Relaxed structures: Nb2Fe3Co

In Nb2Fe3Co, every Fe atom was replaced by Mn, Ni, Ru or Os. Each began in the structure of Nb2Fe3Co, and the atoms and the lattice relaxed within its symmetry.

Nb2Mn3Co (R-3m), relaxed in PBEsol (Quantum ESPRESSO):
{"group": "R-3m", "cell": {"a": 4.664, "c": 12.014}, "sites": [["Co", "3a", 0, 0, 0], ["Mn", "9d", 0, 0.5, 0.5], ["Nb", "6c", 0, 0, 0.3774]]}

Nb2Os3Co (R-3m), unstable to distortion according to a learned potential, relaxed in PBEsol (Quantum ESPRESSO):
{"group": "R-3m", "cell": {"a": 5.061, "c": 12.017}, "sites": [["Co", "3a", 0, 0, 0], ["Nb", "6c", 0, 0, 0.3733], ["Os", "9d", 0, 0.5, 0.5]]}

Nb2Ru3Co (R-3m), held on the lattice of Nb2Fe3Co, relaxed in r2SCAN (VASP):
{"group": "R-3m", "cell": {"a": 4.888, "c": 11.83}, "sites": [["Co", "3a", 0, 0, 0], ["Nb", "6c", 0, 0, 0.3735], ["Ru", "9d", 0, 0.5, 0.5]]}
